Relaxed structures: Sn2SSe3

Sheets with different numbers of layers were taken from layered Sn2SSe3, stacked as in the bulk. Each sheet stands free in vacuum, and its atoms and in-plane lattice relaxed.

Sn2SSe3 (P21/m), relaxed in PBE+D3(BJ) (VASP):
{"group": "P2_1/m", "cell": {"a": 8.851, "b": 3.803, "c": 8.924, "beta": 95.29}, "sites": [["S", "2e", 0.0891, 0.25, 0.1719], ["Se", "2e", 0.1741, 0.25, 0.5939], ["Se", "2e", 0.3202, 0.75, 0.9126], ["Se", "2e", 0.4281, 0.75, 0.3434], ["Sn", "2e", 0.1256, 0.75, 0.3731], ["Sn", "2e", 0.3752, 0.25, 0.127]]}

A sheet of Sn2SSe3 (P21/m), 1 layer, relaxed in r2SCAN+D3(BJ) (VASP):
12
Lattice="3.7883 0 0 0 13.0616 0 0 0 16.2515" pbc="T T F"
Se 0.947 3.762 6.515
Se 2.841 7.103 6.462
Se 0.947 10.431 6.562
S 2.841 0.563 6.773
Sn 2.841 4.93 8.066
Sn 0.947 8.172 8.068
Sn 0.947 1.649 8.185
Sn 2.841 11.469 8.183
S 0.947 6.016 9.478
Se 2.841 2.817 9.736
Se 2.841 9.21 9.689
Se 0.947 12.538 9.789

A sheet of Sn2SSe3 (P21/m), 1 layer, relaxed in PBE+D3(BJ) (VASP):
12
Lattice="3.7959 0 0 0 13.0772 0 0 0 16.2515" pbc="T T F"
Se 2.847 7.111 6.436
Se 0.949 3.765 6.492
Se 0.949 10.447 6.54
S 2.847 0.563 6.756
Sn 2.847 4.936 8.064
Sn 0.949 8.182 8.064
Sn 0.949 1.651 8.187
Sn 2.847 11.482 8.188
S 0.949 6.024 9.495
Se 2.847 9.217 9.712
Se 2.847 2.822 9.76
Se 0.949 12.553 9.816

A sheet of Sn2SSe3 (P21/m), 2 layers, relaxed in r2SCAN+D3(BJ) (VASP):
24
Lattice="3.7905 0 0 0 13.0744 0 0 0 22.2394" pbc="T T F"
Se 0.948 3.791 6.421
Se 2.843 7.105 6.376
Se 0.948 10.427 6.434
S 2.843 0.572 6.635
Sn 0.948 1.656 8.049
Sn 2.843 4.944 7.99
Sn 0.948 8.18 7.976
Sn 2.843 11.48 8.038
S 0.948 6.032 9.404
Se 2.843 2.809 9.618
Se 2.843 9.233 9.578
Se 0.948 12.551 9.639
Se 2.843 0.621 12.6
Se 0.948 10.363 12.621
Se 0.948 3.938 12.662
S 2.843 7.139 12.835
Sn 0.948 1.691 14.201
Sn 0.948 8.227 14.249
Sn 2.843 11.516 14.191
Sn 2.843 4.991 14.263
S 0.948 12.599 15.604
Se 2.843 2.744 15.806
Se 2.843 9.38 15.818
Se 0.948 6.066 15.864

A sheet of Sn2SSe3 (P21/m), 2 layers, relaxed in PBE+D3(BJ) (VASP):
24
Lattice="3.8028 0 0 0 13.1035 0 0 0 22.2394" pbc="T T F"
Se 0.951 3.799 6.512
Se 2.852 7.114 6.457
Se 0.951 10.452 6.515
S 2.852 0.572 6.727
Sn 2.852 4.956 8.105
Sn 0.951 8.196 8.076
Sn 2.852 11.501 8.144
Sn 0.951 1.658 8.156
S 0.951 6.051 9.531
Se 2.852 9.246 9.702
Se 2.852 2.815 9.751
Se 0.951 12.575 9.768
Se 2.852 0.626 12.471
Se 0.951 3.954 12.537
Se 0.951 10.386 12.488
S 2.852 7.15 12.708
Sn 0.951 1.7 14.095
Sn 0.951 8.245 14.135
Sn 2.852 11.542 14.083
Sn 2.852 5.004 14.163
S 0.951 12.629 15.513
Se 2.852 2.748 15.724
Se 2.852 9.401 15.727
Se 0.951 6.087 15.782
